Relaxed structures: CdHg3Zn2Te6

In CdHg3Zn2Te6, one Te atom in 12 (site 3 of 6) was replaced by Cl, Se or Bi. All runs used one cell of 24 atoms, in which the atoms and the lattice relaxed.

CdHg3Zn2Te6 (Pm), relaxed in r2SCAN:
{"group": "Pm", "cell": {"a": 7.867, "b": 4.528, "c": 11.107, "beta": 90.14}, "sites": [["Cd", "1b", 0.506, 0.5, 0.0001], ["Hg", "1a", 0.3307, 0, 0.3343], ["Hg", "1a", 0.6718, 0, 0.6529], ["Hg", "1b", 0.1596, 0.5, 0.6762], ["Te", "1a", 0.3206, 0, 0.0784], ["Te", "1a", 0.6826, 0, 0.3997], ["Te", "1a", 0.9929, 0, 0.7697], ["Te", "1b", 0.1499, 0.5, 0.4201], ["Te", "1b", 0.5031, 0.5, 0.7454], ["Te", "1b", 0.8474, 0.5, 0.0875], ["Zn", "1a", 0.9974, 0, 0.0085], ["Zn", "1b", 0.8381, 0.5, 0.3271]]}

CdHg3Zn2Te6 (Pm), relaxed in PBEsol:
{"group": "Pm", "cell": {"a": 7.8, "b": 4.487, "c": 11.011, "beta": 90.14}, "sites": [["Cd", "1b", 0.506, 0.5, 0.0002], ["Hg", "1a", 0.3313, 0, 0.3339], ["Hg", "1a", 0.672, 0, 0.654], ["Hg", "1b", 0.1598, 0.5, 0.6751], ["Te", "1a", 0.3208, 0, 0.0783], ["Te", "1a", 0.6822, 0, 0.4005], ["Te", "1a", 0.9935, 0, 0.7693], ["Te", "1b", 0.1503, 0.5, 0.4197], ["Te", "1b", 0.5028, 0.5, 0.7458], ["Te", "1b", 0.8469, 0.5, 0.0874], ["Zn", "1a", 0.9969, 0, 0.0084], ["Zn", "1b", 0.8375, 0.5, 0.3275]]}

CdHg3Zn2Te6 (Pm), relaxed in r2SCAN+rVV10:
{"group": "Pm", "cell": {"a": 7.816, "b": 4.498, "c": 11.038, "beta": 90.15}, "sites": [["Cd", "1a", 0.5069, 0, 0.0001], ["Hg", "1a", 0.1595, 0, 0.6771], ["Hg", "1b", 0.33, 0.5, 0.3344], ["Hg", "1b", 0.6716, 0.5, 0.6516], ["Te", "1a", 0.1497, 0, 0.4209], ["Te", "1a", 0.5035, 0, 0.7453], ["Te", "1a", 0.8481, 0, 0.0877], ["Te", "1b", 0.3208, 0.5, 0.0783], ["Te", "1b", 0.6823, 0.5, 0.3988], ["Te", "1b", 0.992, 0.5, 0.77], ["Zn", "1a", 0.8382, 0, 0.3273], ["Zn", "1b", 0.9973, 0.5, 0.0087]]}

CdHg3Zn2Te6 (Pm), relaxed in HSE06:
{"group": "Pm", "cell": {"a": 7.873, "b": 4.538, "c": 11.12, "beta": 90.1}, "sites": [["Cd", "1a", 0.5047, 0, 0.0001], ["Hg", "1a", 0.1605, 0, 0.6743], ["Hg", "1b", 0.3314, 0.5, 0.3345], ["Hg", "1b", 0.6715, 0.5, 0.6557], ["Te", "1a", 0.1517, 0, 0.4191], ["Te", "1a", 0.5026, 0, 0.7456], ["Te", "1a", 0.846, 0, 0.0868], ["Te", "1b", 0.3213, 0.5, 0.0794], ["Te", "1b", 0.681, 0.5, 0.4023], ["Te", "1b", 0.9948, 0.5, 0.7671], ["Zn", "1a", 0.837, 0, 0.3277], ["Zn", "1b", 0.9976, 0.5, 0.0074]]}

CdHg3Zn2Te6 (Pm), relaxed in PBE0:
{"group": "Pm", "cell": {"a": 7.865, "b": 4.533, "c": 11.111, "beta": 90.1}, "sites": [["Cd", "1a", 0.5048, 0, 0.0002], ["Hg", "1a", 0.1605, 0, 0.6743], ["Hg", "1b", 0.3314, 0.5, 0.3345], ["Hg", "1b", 0.6716, 0.5, 0.6556], ["Te", "1a", 0.1515, 0, 0.4191], ["Te", "1a", 0.5027, 0, 0.7456], ["Te", "1a", 0.846, 0, 0.0869], ["Te", "1b", 0.3212, 0.5, 0.0794], ["Te", "1b", 0.681, 0.5, 0.4022], ["Te", "1b", 0.9947, 0.5, 0.7672], ["Zn", "1a", 0.8371, 0, 0.3276], ["Zn", "1b", 0.9975, 0.5, 0.0074]]}

Cl substituting for Te (site 3 of 6) in CdHg3Zn2Te6 (Pm), 1 in 12, relaxed in r2SCAN:
24
Lattice="0 -9.0495 0 7.971 -4.5248 0.0016 0.0019 4.5248 11.1859" pbc="T T T"
Cd 3.933 -6.787 0.045
Zn 0.072 -4.496 0.08
Zn 0.072 -0.029 0.08
Te 5.471 -9.038 0.821
Te 5.471 -4.537 0.821
Te 1.232 -6.787 0.964
Te 1.27 -2.262 0.993
Hg 5.189 -9.353 3.64
Zn 1.308 -6.787 3.617
Hg 5.189 -4.221 3.64
Zn 1.168 -2.262 3.666
Cl 7.001 -6.787 4.465
Te 2.463 -4.521 4.456
Te 2.463 -0.004 4.456
Te 6.889 -2.262 4.758
Hg 2.625 -4.448 7.253
Hg 2.625 -0.077 7.253
Hg 6.637 -2.262 7.61
Hg 6.619 -6.787 8.205
Te 3.877 -6.787 8.3
Te 3.966 -2.262 8.38
Te 0.114 -4.574 8.608
Te 0.114 0.05 8.608
Cd 3.963 2.262 11.154

Cl substituting for Te (site 3 of 6) in CdHg3Zn2Te6 (Pm), 1 in 12, relaxed in PBEsol:
24
Lattice="0 -8.961 0 7.8709 -4.4805 -0.0187 -0.0267 4.4805 11.1233" pbc="T T T"
Cd 3.872 -6.721 0.034
Zn 0.088 -4.449 0.079
Zn 0.088 -0.032 0.079
Te 5.407 -8.945 0.8
Te 5.407 -4.497 0.8
Te 1.215 -6.721 0.969
Te 1.267 -2.24 0.99
Hg 5.139 -9.219 3.578
Zn 1.291 -6.721 3.608
Hg 5.139 -4.223 3.578
Zn 1.148 -2.24 3.637
Cl 6.847 -6.721 4.33
Te 2.448 -4.468 4.436
Te 2.448 -0.013 4.436
Te 6.767 -2.24 4.705
Hg 2.563 -4.407 7.215
Hg 2.563 -0.073 7.215
Hg 6.52 -2.24 7.526
Hg 6.501 -6.721 8.191
Te 3.775 -6.721 8.276
Te 3.886 -2.24 8.338
Te 0.089 -4.543 8.565
Te 0.089 0.063 8.565
Cd 3.888 2.24 11.095

Cl substituting for Te (site 3 of 6) in CdHg3Zn2Te6 (Pm), 1 in 12, relaxed in r2SCAN+rVV10:
24
Lattice="0 -8.986 0 7.9258 -4.493 0.012 0.0164 4.493 11.0581" pbc="T T T"
Cd 3.899 -6.739 0.061
Zn 0.062 -4.468 0.065
Zn 0.062 -0.025 0.065
Te 5.438 -8.971 0.827
Te 5.438 -4.508 0.827
Te 1.21 -6.739 0.943
Te 1.242 -2.246 0.981
Hg 5.209 -9.23 3.648
Zn 1.301 -6.739 3.578
Hg 5.209 -4.249 3.648
Zn 1.151 -2.246 3.642
Te 2.462 -4.488 4.383
Te 2.462 -0.005 4.383
Cl 6.952 -6.739 4.523
Te 6.856 -2.246 4.72
Hg 2.63 -4.419 7.154
Hg 2.63 -0.074 7.154
Hg 6.612 -2.246 7.557
Hg 6.584 -6.739 8.031
Te 3.861 -6.739 8.205
Te 3.951 -2.246 8.288
Te 0.129 -4.53 8.484
Te 0.129 0.037 8.484
Cd 3.948 2.246 11.052

Se substituting for Te (site 3 of 6) in CdHg3Zn2Te6 (Pm), 1 in 12, relaxed in r2SCAN:
24
Lattice="0 -9.0083 0 7.8303 -4.5042 0.0178 0.0251 4.5042 11.0525" pbc="T T T"
Cd 3.876 -2.252 0.041
Zn 0.015 -4.512 0.081
Zn 0.015 0.008 0.081
Te 5.324 -8.992 0.905
Te 5.324 -4.52 0.905
Te 1.186 -6.756 0.982
Te 1.18 -2.252 0.975
Zn 1.288 -6.756 3.638
Hg 5.291 -8.985 3.741
Hg 5.291 -4.527 3.741
Zn 1.154 -2.252 3.66
Te 2.492 -4.495 4.425
Te 2.492 -0.009 4.425
Se 6.668 -6.756 4.593
Te 6.678 -2.252 4.7
Hg 2.593 -4.543 7.227
Hg 2.593 0.039 7.227
Hg 6.629 -6.756 7.283
Hg 6.594 -2.252 7.555
Te 3.974 -6.756 8.25
Te 3.889 -2.252 8.246
Te 0.065 -4.471 8.483
Te 0.065 -0.033 8.483
Cd 3.876 -2.252 11.057

Se substituting for Te (site 3 of 6) in CdHg3Zn2Te6 (Pm), 1 in 12, relaxed in PBEsol:
24
Lattice="0 -8.93 0 7.7618 -4.465 0.0165 0.0233 4.465 10.9605" pbc="T T T"
Cd 3.843 -2.233 0.042
Zn 0.02 -4.472 0.079
Zn 0.02 0.007 0.079
Te 5.277 -8.914 0.895
Te 5.277 -4.481 0.895
Te 1.181 -6.698 0.972
Te 1.173 -2.233 0.968
Zn 1.281 -6.698 3.611
Zn 1.149 -2.233 3.634
Hg 5.241 -8.891 3.708
Hg 5.241 -4.504 3.708
Te 2.474 -4.455 4.395
Te 2.474 -0.01 4.395
Se 6.603 -6.698 4.561
Te 6.612 -2.233 4.642
Hg 6.559 -6.698 7.228
Hg 2.566 -4.495 7.177
Hg 2.566 0.03 7.177
Hg 6.54 -2.233 7.454
Te 3.93 -6.698 8.187
Te 3.864 -2.233 8.18
Te 0.057 -4.434 8.408
Te 0.057 -0.031 8.408
Cd 3.845 -2.233 10.966

Se substituting for Te (site 3 of 6) in CdHg3Zn2Te6 (Pm), 1 in 12, relaxed in r2SCAN+rVV10:
24
Lattice="0 -8.9459 0 7.7802 -4.4729 0.019 0.0269 4.4729 10.9833" pbc="T T T"
Cd 3.848 -2.236 0.042
Zn 0.015 -4.482 0.082
Zn 0.015 0.009 0.082
Te 5.288 -8.928 0.901
Te 5.288 -4.49 0.901
Te 1.173 -6.709 0.98
Te 1.17 -2.236 0.966
Zn 1.28 -6.709 3.619
Zn 1.15 -2.236 3.634
Hg 5.26 -8.929 3.723
Hg 5.26 -4.49 3.723
Te 2.479 -4.462 4.39
Te 2.479 -0.011 4.39
Se 6.624 -6.709 4.558
Te 6.64 -2.236 4.688
Hg 6.599 -6.709 7.223
Hg 2.578 -4.521 7.173
Hg 2.578 0.049 7.173
Hg 6.547 -2.236 7.53
Te 3.961 -6.709 8.199
Te 3.855 -2.236 8.192
Te 0.07 -4.436 8.432
Te 0.07 -0.037 8.432
Cd 3.845 -2.236 10.988

Se substituting for Te (site 3 of 6) in CdHg3Zn2Te6 (Pm), 1 in 12, relaxed in HSE06:
24
Lattice="0 -9.0275 0 7.8344 -4.5137 0.0133 0.0188 4.5137 11.0667" pbc="T T T"
Cd 3.868 -6.771 0.006
Cd 3.887 -2.257 0.042
Zn 0.018 -4.52 0.067
Zn 0.018 0.007 0.067
Te 5.325 -9.012 0.911
Te 5.325 -4.529 0.911
Te 1.2 -6.771 0.972
Te 1.191 -2.257 0.973
Zn 1.297 -6.771 3.646
Hg 5.286 -8.99 3.743
Hg 5.286 -4.552 3.743
Zn 1.158 -2.257 3.673
Te 2.506 -4.506 4.456
Te 2.506 -0.008 4.456
Se 6.652 -6.771 4.606
Te 6.663 -2.257 4.672
Hg 6.606 -6.771 7.303
Hg 2.591 -4.54 7.264
Hg 2.591 0.027 7.264
Hg 6.591 -2.257 7.51
Te 3.958 -6.771 8.262
Te 3.9 -2.257 8.258
Te 0.046 -4.486 8.463
Te 0.046 -0.027 8.463

Se substituting for Te (site 3 of 6) in CdHg3Zn2Te6 (Pm), 1 in 12, relaxed in PBE0:
24
Lattice="0 -9.0176 0 7.8267 -4.5088 0.0135 0.0191 4.5088 11.0581" pbc="T T T"
Cd 3.864 -6.763 0.006
Cd 3.883 -2.254 0.042
Zn 0.018 -4.516 0.067
Zn 0.018 0.007 0.067
Te 5.32 -9.002 0.911
Te 5.32 -4.524 0.911
Te 1.199 -6.763 0.971
Te 1.189 -2.254 0.972
Zn 1.295 -6.763 3.642
Hg 5.281 -8.98 3.741
Hg 5.281 -4.547 3.741
Zn 1.157 -2.254 3.669
Te 2.503 -4.501 4.452
Te 2.503 -0.008 4.452
Se 6.647 -6.763 4.602
Te 6.657 -2.254 4.669
Hg 6.6 -6.763 7.296
Hg 2.588 -4.536 7.258
Hg 2.588 0.027 7.258
Hg 6.584 -2.254 7.506
Te 3.954 -6.763 8.256
Te 3.896 -2.254 8.252
Te 0.047 -4.481 8.458
Te 0.047 -0.028 8.458

Bi substituting for Te (site 3 of 6) in CdHg3Zn2Te6 (Pm), 1 in 12, relaxed in r2SCAN:
24
Lattice="0 -8.9463 0 7.9198 -4.4731 0.0504 0.0712 4.4731 11.2094" pbc="T T T"
Zn 0.006 -4.476 0.131
Zn 0.006 0.003 0.131
Te 5.371 -8.96 0.922
Te 5.371 -4.459 0.922
Te 1.229 -6.71 1.01
Te 1.248 -2.237 0.968
Zn 1.472 -2.237 3.593
Zn 1.259 -6.71 3.686
Hg 5.287 -8.809 3.786
Hg 5.287 -4.61 3.786
Te 2.529 -4.491 4.546
Te 2.529 0.018 4.546
Bi 6.912 -6.71 4.743
Te 6.702 -2.237 4.729
Hg 2.59 -4.471 7.392
Hg 2.59 -0.002 7.392
Hg 6.729 -6.71 7.516
Hg 6.732 -2.237 7.556
Te 4.003 -6.71 8.353
Te 4.005 -2.237 8.371
Te 0.074 -4.473 8.682
Te 0.074 0 8.682
Cd 3.986 -6.71 11.16
Cd 3.993 -2.237 11.204

Bi substituting for Te (site 3 of 6) in CdHg3Zn2Te6 (Pm), 1 in 12, relaxed in PBEsol:
24
Lattice="0 -8.8672 0 7.8522 -4.4336 0.0446 0.063 4.4336 11.1024" pbc="T T T"
Zn 0.011 -4.435 0.124
Zn 0.011 0.002 0.124
Te 5.326 -8.881 0.906
Te 5.326 -4.42 0.906
Te 1.221 -6.65 0.996
Te 1.238 -2.217 0.957
Zn 1.45 -2.217 3.569
Hg 5.242 -8.749 3.735
Zn 1.252 -6.65 3.654
Hg 5.242 -4.552 3.735
Te 2.513 -4.452 4.503
Te 2.513 0.019 4.503
Bi 6.843 -6.65 4.703
Te 6.639 -2.217 4.676
Hg 2.567 -4.431 7.318
Hg 2.567 -0.003 7.318
Hg 6.653 -6.65 7.467
Hg 6.659 -2.217 7.478
Te 3.958 -6.65 8.277
Te 3.963 -2.217 8.292
Te 0.068 -4.436 8.588
Te 0.068 0.002 8.588
Cd 3.948 -2.217 11.098
Cd 3.939 2.217 11.058

Bi substituting for Te (site 3 of 6) in CdHg3Zn2Te6 (Pm), 1 in 12, relaxed in r2SCAN+rVV10:
24
Lattice="0 -8.8768 0 7.869 -4.4384 0.0561 0.0792 4.4384 11.1414" pbc="T T T"
Zn 0.003 -4.441 0.141
Zn 0.003 0.003 0.141
Te 5.334 -8.892 0.928
Te 5.334 -4.423 0.928
Te 1.223 -6.658 1.006
Te 1.244 -2.219 0.958
Zn 1.485 -2.219 3.563
Zn 1.246 -6.658 3.666
Hg 5.256 -8.723 3.775
Hg 5.256 -4.592 3.775
Te 2.517 -4.461 4.519
Te 2.517 0.023 4.519
Bi 6.897 -6.658 4.727
Te 6.649 -2.219 4.698
Hg 2.568 -4.431 7.343
Hg 2.568 -0.007 7.343
Hg 6.697 -6.658 7.485
Hg 6.699 -2.219 7.5
Te 3.983 -6.658 8.291
Te 3.987 -2.219 8.319
Te 0.077 -4.442 8.638
Te 0.077 0.004 8.638
Cd 3.969 -6.658 11.081
Cd 3.974 -2.219 11.135

Bi substituting for Te (site 3 of 6) in CdHg3Zn2Te6 (Pm), 1 in 12, relaxed in HSE06:
24
Lattice="0 -8.9878 0 7.9121 -4.4939 0.0342 0.048 4.4939 11.2231" pbc="T T T"
Zn 0.009 -4.496 0.107
Zn 0.009 0.002 0.107
Te 5.361 -9 0.918
Te 5.361 -4.482 0.918
Te 1.23 -6.741 1.002
Te 1.254 -2.247 0.956
Zn 1.449 -2.247 3.596
Zn 1.266 -6.741 3.689
Hg 5.266 -8.896 3.771
Hg 5.266 -4.585 3.771
Te 2.523 -4.506 4.569
Te 2.523 0.012 4.569
Bi 6.859 -6.741 4.723
Te 6.687 -2.247 4.736
Hg 2.59 -4.498 7.416
Hg 2.59 0.004 7.416
Hg 6.7 -6.741 7.497
Hg 6.691 -2.247 7.578
Te 3.988 -6.741 8.364
Te 3.977 -2.247 8.383
Te 0.056 -4.491 8.657
Te 0.056 -0.003 8.657
Cd 3.97 -6.741 11.174
Cd 3.968 -2.247 11.22
